Relaxed structures: Sc3In2N5

In Sc3In2N5, every In atom was replaced by Al, Ga or Y. Each began in the structure of Sc3In2N5, and the atoms and the lattice relaxed within its symmetry.

Sc3Ga2N5 (I4/mmm), held on the lattice of Sc3In2N5, relaxed in PBEsol (VASP):
{"group": "I4/mmm", "cell": {"a": 3.209, "c": 22.894}, "sites": [["Ga", "4e", 0, 0, 0.4002], ["N", "2b", 0, 0, 0.5], ["N", "4e", 0, 0, 0.0993], ["N", "4e", 0, 0, 0.3023], ["Sc", "2a", 0, 0, 0], ["Sc", "4e", 0, 0, 0.1966]]}
